Monoclinic CaLi4AsP from first principles

This crystal was derived from CaCu4P2 (R-3m) by replacing Cu by Li, then replacing 50% of the P by As in an ordered pattern.

GPAW relaxed the cell in PBEsol, with GPAW's PBE PAW data sets, plane waves to 500 eV, Gaussian smearing of 0.02 eV. That geometry also served for the hybrid HSE06 (VASP). A copy was also relaxed with the machine-learned potential PET-OMat-S.

Computing times, on virtual CPUs of a shared Intel Xeon server
Method | k-points | One run
PBEsol (GPAW) | 6×4×3 | 1.8 min on 2 CPUs
LMBJ (VASP) | 6×4×3 | not given
CAM-B3LYP (VASP) | 3×2×2 | not given
HSE06 (VASP) | 3×2×2 | not given
PET-OMat-S | n/a | under 1 s on 1 CPU
One run is the wall time to compute the 14-atom cell from scratch, at fixed geometry with those k-points, plus any analysis of its bands, orbitals and charges, which differs between methods.

The formation energy's elemental references include orthorhombic P.

data_CaLi4AsP
_symmetry_space_group_name_H-M 'P2/m'
_symmetry_Int_Tables_number 10
_cell_length_a 7.408
_cell_length_b 4.276
_cell_length_c 7.94
_cell_angle_alpha 90
_cell_angle_beta 108.13
_cell_angle_gamma 90
loop_
_atom_site_label
_atom_site_fract_x
_atom_site_fract_y
_atom_site_fract_z
As1 0.7486 0 0.2461
P1 0.2497 0.5 0.2472
Ca1 0 0 0
Ca2 0.5 0.5 0
Li1 0.1399 0 0.4086
Li2 0.3658 0.5 0.5873
Li3 0.0699 0.5 0.7255
Li4 0.4179 0 0.2674

Property | Method and value
Band gap (eV) | PBEsol gives 0.88, HSE06 gives 1.63
Formation energy (eV/atom) | PBEsol gives −0.844, PET-OMat-S gives −0.856
Volume per atom (Å³) | PBEsol gives 17.07, PET-OMat-S gives 17.33
Bulk modulus (GPa) | PET-OMat-S gives 42

In PBEsol the gap is nearly direct in this ordered cell; the valence edge is mainly As p and P p; the conduction edge is mainly Li p and Ca d. CAM-B3LYP typically makes a semiconductor's gap 2.5 eV too wide. The hybrid CAM-B3LYP in the program VASP disagrees on the band gap, giving 4.35 eV. r2SCAN in the program VASP has no result, as its relaxation didn't settle in 14 steps.

At 0 K, PET-OMat-S finds no imaginary vibration in a supercell of 28 atoms.